Computed properties of Eu2AuGe (Fm-3m)

This crystal was modelled from Eu2AgGe (Fm-3m) by replacing Ag by Au.

Structure relaxed by PBEsol in the program VASP. Relaxed separately: the machine-learned potential SevenNet-l3i5.

Computing times, on virtual CPUs of a shared Intel Xeon server
Method | k-points | One run
PBEsol (VASP) | 10×10×10 | 1.9 min on 8 CPUs
r2SCAN (VASP) | 10×10×10 | 13 min on 2 CPUs
SevenNet-l3i5 | n/a | under 1 s on 1 CPU
One run is the wall time to compute the 4-atom cell from scratch, at fixed geometry with those k-points, plus any analysis of its bands, orbitals and charges, which differs between methods.

PBEsol: Without U the 4f levels lie too near the Fermi level. The density of states is a broadened average over interpolated bands, and can be 20% or more from the value at the Fermi level itself. Bulk Eu2AuGe (Eu2AuGe) was computed with parallel spins. At its relaxed geometry under PBEsol, one antiparallel start ends within 15 meV per magnetic atom, so the true order is left open. The k-mesh alone can make changes of about 3% in the density of states, so its trend here is hardly resolved.

Property | Method and value
Formation energy (eV/atom) | PBEsol gives −0.750, SevenNet-l3i5 gives −0.713
Spin moment per atom (μB) | PBEsol gives 3.35
Volume per atom (Å³) | PBEsol gives 24.18, SevenNet-l3i5 gives 26.28
Bulk modulus (GPa) | SevenNet-l3i5 gives 51
Density of states within 0.4 eV of E_F (states/eV per atom) | PBEsol gives 3.65

It has no band gap in PBEsol, and the states at the Fermi level are mainly Eu f.

At 0 K, SevenNet-l3i5 finds no imaginary vibration in a supercell of 32 atoms.

The crystal is cubic (Fm-3m). Its primitive cell in extended XYZ format, in Å:
4
Lattice="0 3.6433 3.6433 3.6433 0 3.6433 3.6433 3.6433 0" pbc="T T T"
Ge 0 0 0
Au 3.643 3.643 3.643
Eu 1.822 1.822 1.822
Eu 5.465 5.465 5.465